Sc2Cd (I4/mmm)

This crystal was derived from Sc2Zn (I4/mmm) by replacing Zn by Cd.

How was it computed?
We optimised the atoms and lattice with plane-wave r2SCAN in VASP, keeping the symmetry. We then ran RPA@r2SCAN (VASP) on the result. For comparison we relaxed it with PBEsol (GPAW) and the machine-learned potential MACE-MPA-0.

Computing times, on virtual CPUs of a shared Intel Xeon server
Method | k-points | One run
r2SCAN (VASP) | 12×12×12 | not given
r2SCAN (GPAW) | 12×12×12 | 6.6 min on 8 CPUs
PBEsol (GPAW) | 12×12×12 | 5.9 min on 2 CPUs
LAK (VASP) | 12×12×12 | not given
RPA@r2SCAN (VASP) | n/a | not given
MACE-MPA-0 | n/a | under 1 s on 1 CPU
One run is the wall time to compute the 3-atom cell from scratch, at fixed geometry with those k-points, plus any analysis of its bands, orbitals and charges, which differs between methods. The RPA's time for a cell covers about twenty starts of its program, on the primitive cell and several k-meshes, which count as one run.

The RPA's numerical error is about 5 meV per atom in a crystal with a clear gap and 15 in one without, or at times three times that, so it doesn't resolve smaller differences. The Fermi velocity is from interpolated bands, which at times puts it 10 to 20% too low. The density of states is a broadened average over interpolated bands, and can be 20% or more from the value at the Fermi level itself.

Where are the atoms?
The crystal is tetragonal (I4/mmm). Its primitive cell in JSON:
{"lattice_angstrom": [[-3.2256, 0.0, 0.0], [0.0, 3.2256, 0.0], [1.6128, -1.6128, -6.626]], "species": ["Sc", "Sc", "Cd"], "fractional": [[0.6599, 0.6599, 0.3198], [0.3401, 0.3401, 0.6802], [0.0, 0.0, 0.0]]}

What does the calculation predict?
Property | Method and value
Formation energy (eV/atom) | r2SCAN gives −0.203, PBEsol gives −0.199, RPA@r2SCAN gives −0.186, MACE-MPA-0 gives −0.184
Volume per atom (Å³) | r2SCAN gives 22.98, PBEsol gives 21.99, MACE-MPA-0 gives 23.41
Bulk modulus (GPa) | MACE-MPA-0 gives 50
Density of states at E_F (states/eV per atom) | r2SCAN gives 1.42, PBEsol gives 1.59
Mean Fermi velocity (10⁵ m/s) | r2SCAN gives 2.6, PBEsol gives 2.4

It has no band gap in r2SCAN, and the states at the Fermi level are mainly Sc d.

What is known of its stability?
At 0 K, MACE-MPA-0 finds no imaginary vibration in a supercell of 12 atoms.